Relaxed structures: ZrNb3CrN5

In ZrNb3CrN5, every Nb atom was replaced by Ta or W. Each began in the structure of ZrNb3CrN5, and the atoms and the lattice relaxed within its symmetry.

ZrNb3CrN5 (R3m), spin-polarized, unstable to distortion according to a learned potential, relaxed in PBEsol (VASP):
{"group": "R3m", "cell": {"a": 3.096, "c": 37.257}, "sites": [["Cr", "3a", 0, 0, 0.0995], ["N", "3a", 0, 0, 0.0038], ["N", "3a", 0, 0, 0.1957], ["N", "3a", 0, 0, 0.4041], ["N", "3a", 0, 0, 0.6019], ["N", "3a", 0, 0, 0.7944], ["Nb", "3a", 0, 0, 0.3028], ["Nb", "3a", 0, 0, 0.4959], ["Nb", "3a", 0, 0, 0.7033], ["Zr", "3a", 0, 0, 0.8987]]}

ZrTa3CrN5 (R3m), spin-polarized, unstable to distortion according to a learned potential, relaxed in PBEsol (VASP):
{"group": "R3m", "cell": {"a": 3.099, "c": 37.221}, "sites": [["Cr", "3a", 0, 0, 0.8995], ["N", "3a", 0, 0, 0.2054], ["N", "3a", 0, 0, 0.397], ["N", "3a", 0, 0, 0.5966], ["N", "3a", 0, 0, 0.8054], ["N", "3a", 0, 0, 0.9963], ["Ta", "3a", 0, 0, 0.2969], ["Ta", "3a", 0, 0, 0.5046], ["Ta", "3a", 0, 0, 0.697], ["Zr", "3a", 0, 0, 0.1013]]}

ZrW3CrN5 (R3m), spin-polarized, unstable to distortion according to a learned potential, relaxed in PBEsol (VASP) (doubtful: the cell's symmetry or starting geometry may have kept it from a lower structure):
{"group": "R3m", "cell": {"a": 3.0, "c": 38.685}, "sites": [["Cr", "3a", 0, 0, 0.1005], ["N", "3a", 0, 0, 0.0023], ["N", "3a", 0, 0, 0.196], ["N", "3a", 0, 0, 0.4041], ["N", "3a", 0, 0, 0.6014], ["N", "3a", 0, 0, 0.796], ["W", "3a", 0, 0, 0.2993], ["W", "3a", 0, 0, 0.4974], ["W", "3a", 0, 0, 0.7043], ["Zr", "3a", 0, 0, 0.8985]]}

ZrW3CrN5 (R3m), held on the lattice of ZrNb3CrN5, relaxed in r2SCAN (VASP):
{"group": "R3m", "cell": {"a": 3.115, "c": 38.036}, "sites": [["Cr", "3a", 0, 0, 0.9104], ["N", "3a", 0, 0, 0.2003], ["N", "3a", 0, 0, 0.3985], ["N", "3a", 0, 0, 0.593], ["N", "3a", 0, 0, 0.8033], ["N", "3a", 0, 0, 0.9929], ["W", "3a", 0, 0, 0.2951], ["W", "3a", 0, 0, 0.5023], ["W", "3a", 0, 0, 0.7021], ["Zr", "3a", 0, 0, 0.102]]}

ZrW3CrN5 (R3m), held on the lattice of ZrNb3CrN5, relaxed in PBEsol (VASP):
{"group": "R3m", "cell": {"a": 3.096, "c": 37.263}, "sites": [["Cr", "3a", 0, 0, 0.9099], ["N", "3a", 0, 0, 0.2014], ["N", "3a", 0, 0, 0.3979], ["N", "3a", 0, 0, 0.5926], ["N", "3a", 0, 0, 0.8035], ["N", "3a", 0, 0, 0.9936], ["W", "3a", 0, 0, 0.2953], ["W", "3a", 0, 0, 0.5026], ["W", "3a", 0, 0, 0.7014], ["Zr", "3a", 0, 0, 0.1018]]}
